Relaxed structures: NaAgTa2N4

Hydrostatic pressure was applied to NaAgTa2N4. The atoms and the lattice relaxed at each pressure.

NaAgTa2N4 (P1), relaxed in r2SCAN (VASP):
24
Lattice="-2.5842 -2.5839 -4.5354 -2.5894 -2.5884 4.5409 -10.3415 5.1665 0.0033" pbc="T T T"
N -4.268 -1.299 -3.393
N -11.249 1.298 -3.433
Ta -5.195 -2.595 -2.274
Ag -7.785 -0.002 -2.281
Ta -10.372 2.612 -2.299
N -6.488 -1.673 -1.155
N -9.074 1.701 -1.167
N -3.907 -3.501 -1.146
N -11.66 3.488 -1.124
Ag -5.19 -5.14 0.008
Ta -7.756 -2.604 -0.015
Ta -2.637 -2.576 -0.007
Na -10.35 -0.02 -0.021
Na -5.191 0.004 -0.023
Ta -7.761 2.582 -0.033
N -8.67 -1.325 1.127
N -3.533 -1.281 1.123
N -12.059 1.298 1.102
N -6.882 1.289 1.122
Na -10.377 2.589 2.236
Ag -5.146 -2.591 2.273
Ta -7.761 -0.027 2.251
N -6.458 -0.922 3.379
N -9.06 0.872 3.364

NaAgTa2N4 (P1), relaxed in PBEsol (VASP):
24
Lattice="-2.5521 -2.5524 -4.5473 -2.5605 -2.5596 4.5562 -10.2206 5.1074 0.0054" pbc="T T T"
N -11.148 1.302 -3.466
N -4.167 -1.287 -3.402
Ta -5.13 -2.554 -2.275
Ag -7.698 0.003 -2.277
Ta -10.261 2.594 -2.314
N -6.421 -1.612 -1.172
N -8.969 1.659 -1.195
N -3.877 -3.477 -1.125
N -11.528 3.487 -1.125
Ag -5.13 -5.081 0.009
Ta -7.647 -2.582 -0.017
Ta -2.612 -2.532 0
Na -10.223 -0.037 -0.02
Na -5.134 0.019 -0.01
Ta -7.68 2.547 -0.035
N -8.584 -1.339 1.143
N -3.518 -1.266 1.15
N -11.903 1.29 1.102
N -6.796 1.286 1.146
Ag -5.081 -2.563 2.28
Ta -7.663 -0.045 2.262
Na -10.255 2.561 2.262
N -6.358 -0.947 3.379
N -8.95 0.854 3.379

NaAgTa2N4 (P1), at 2 GPa, relaxed in r2SCAN (VASP):
24
Lattice="-2.5653 -2.5637 -4.514 -2.57 -2.5693 4.5198 -10.2627 5.1252 0.0022" pbc="T T T"
N -4.222 -1.289 -3.375
N -11.179 1.285 -3.411
Ta -5.158 -2.578 -2.263
Ag -7.727 0 -2.27
Ta -10.292 2.592 -2.286
N -9.007 1.67 -1.156
N -3.873 -3.496 -1.147
N -6.439 -1.645 -1.146
N -11.571 3.479 -1.117
Ag -5.146 -5.106 0.004
Ta -7.701 -2.584 -0.014
Ta -2.618 -2.559 -0.007
Na -10.273 -0.018 -0.023
Na -5.152 0.003 -0.022
Ta -7.699 2.563 -0.032
N -8.625 -1.313 1.12
N -3.526 -1.271 1.115
N -11.949 1.286 1.096
N -6.809 1.277 1.115
Ta -7.703 -0.026 2.24
Na -10.288 2.563 2.218
Ag -5.116 -2.571 2.256
N -8.992 0.886 3.346
N -6.415 -0.933 3.366

NaAgTa2N4 (P1), at 2 GPa, relaxed in PBEsol (VASP):
24
Lattice="-2.5336 -2.5346 -4.5256 -2.5413 -2.5405 4.5334 -10.1471 5.0725 0.0055" pbc="T T T"
N -4.123 -1.277 -3.383
N -11.082 1.289 -3.442
Ta -5.094 -2.538 -2.264
Ag -7.643 0.005 -2.27
Ta -10.185 2.576 -2.3
N -6.374 -1.586 -1.164
N -8.905 1.632 -1.183
N -3.845 -3.471 -1.125
N -11.443 3.48 -1.118
Ag -5.09 -5.053 0.002
Ta -7.593 -2.562 -0.015
Ta -2.592 -2.516 -0.002
Na -10.15 -0.032 -0.02
Na -5.097 0.019 -0.013
Ta -7.623 2.532 -0.034
N -8.54 -1.324 1.136
N -3.51 -1.256 1.139
N -11.798 1.281 1.096
N -6.725 1.277 1.138
Na -10.177 2.543 2.248
Ag -5.051 -2.54 2.262
Ta -7.608 -0.04 2.251
N -6.317 -0.953 3.367
N -8.886 0.872 3.36

NaAgTa2N4 (P1), at 4 GPa, relaxed in r2SCAN (VASP):
24
Lattice="-2.5501 -2.5473 -4.4925 -2.553 -2.5526 4.4972 -10.1942 5.0877 0.0004" pbc="T T T"
N -4.182 -1.282 -3.357
N -11.12 1.27 -3.389
Ta -5.127 -2.564 -2.254
Ag -7.677 -0.001 -2.259
Ta -10.223 2.571 -2.273
N -3.847 -3.492 -1.148
N -6.396 -1.621 -1.139
N -8.948 1.642 -1.146
N -11.495 3.468 -1.11
Ag -5.109 -5.077 0.003
Ta -7.653 -2.568 -0.014
Ta -2.603 -2.545 -0.01
Na -10.205 -0.021 -0.026
Na -5.118 0.001 -0.026
Ta -7.645 2.545 -0.032
N -8.585 -1.303 1.114
N -3.52 -1.264 1.105
N -11.855 1.271 1.087
N -6.744 1.267 1.106
Ag -5.087 -2.553 2.242
Ta -7.652 -0.024 2.228
Na -10.222 2.54 2.196
N -8.934 0.899 3.326
N -6.376 -0.942 3.353

NaAgTa2N4 (P1), at 4 GPa, relaxed in PBEsol (VASP):
24
Lattice="-2.5179 -2.5186 -4.5041 -2.5244 -2.5241 4.511 -10.08 5.0382 0.0044" pbc="T T T"
N -4.083 -1.27 -3.366
N -11.022 1.276 -3.419
Ta -5.062 -2.524 -2.255
Ag -7.594 0.005 -2.26
Ta -10.117 2.558 -2.287
N -6.331 -1.563 -1.157
N -8.848 1.606 -1.172
N -3.818 -3.466 -1.125
N -11.368 3.471 -1.112
Ag -5.052 -5.025 0
Ta -7.545 -2.545 -0.014
Ta -2.576 -2.503 -0.003
Na -10.085 -0.031 -0.021
Na -5.065 0.018 -0.017
Ta -7.57 2.516 -0.033
N -8.5 -1.313 1.129
N -3.504 -1.247 1.129
N -11.704 1.27 1.089
N -6.661 1.267 1.13
Ag -5.023 -2.523 2.246
Ta -7.558 -0.038 2.238
Na -10.108 2.522 2.233
N -8.829 0.886 3.34
N -6.279 -0.96 3.354

NaAgTa2N4 (P1), at 8 GPa, relaxed in r2SCAN (VASP):
24
Lattice="-2.524 -2.5203 -4.4504 -2.5252 -2.526 4.4544 -10.0762 5.0241 -0.0018" pbc="T T T"
N -4.114 -1.272 -3.325
N -11.017 1.243 -3.345
Ta -5.074 -2.542 -2.236
Ag -7.593 -0.003 -2.237
Ta -10.104 2.537 -2.247
N -3.801 -3.485 -1.147
N -6.324 -1.583 -1.124
N -8.848 1.592 -1.124
N -11.363 3.449 -1.096
Ag -5.044 -5.03 0.003
Ta -7.571 -2.544 -0.013
Ta -2.576 -2.523 -0.012
Na -10.091 -0.03 -0.032
Na -5.061 0.003 -0.033
Ta -7.554 2.515 -0.03
N -8.518 -1.289 1.101
N -3.51 -1.249 1.086
N -11.693 1.244 1.073
N -6.636 1.246 1.091
Ag -5.036 -2.525 2.214
Ta -7.567 -0.026 2.203
Na -10.106 2.503 2.166
N -6.31 -0.959 3.324
N -8.835 0.915 3.289

NaAgTa2N4 (P1), at 8 GPa, relaxed in PBEsol (VASP):
24
Lattice="-2.4926 -2.4935 -4.462 -2.4981 -2.4985 4.468 -9.9646 4.9752 0.0034" pbc="T T T"
N -10.92 1.247 -3.371
N -4.019 -1.262 -3.332
Ta -10 2.523 -2.258
Ta -5.013 -2.506 -2.238
Ag -7.512 0.004 -2.24
N -3.772 -3.462 -1.128
N -6.262 -1.531 -1.143
N -8.749 1.558 -1.147
N -11.24 3.45 -1.096
Ag -4.99 -4.98 -0.003
Ta -7.467 -2.522 -0.012
Ta -2.552 -2.483 -0.007
Na -9.977 -0.035 -0.024
Na -5.012 0.012 -0.028
Ta -7.478 2.486 -0.029
N -8.435 -1.298 1.116
N -3.495 -1.234 1.106
N -11.548 1.243 1.077
N -6.553 1.247 1.116
Ag -4.975 -2.496 2.218
Ta -7.474 -0.039 2.215
Na -9.991 2.481 2.2
N -6.217 -0.977 3.329
N -8.731 0.903 3.305
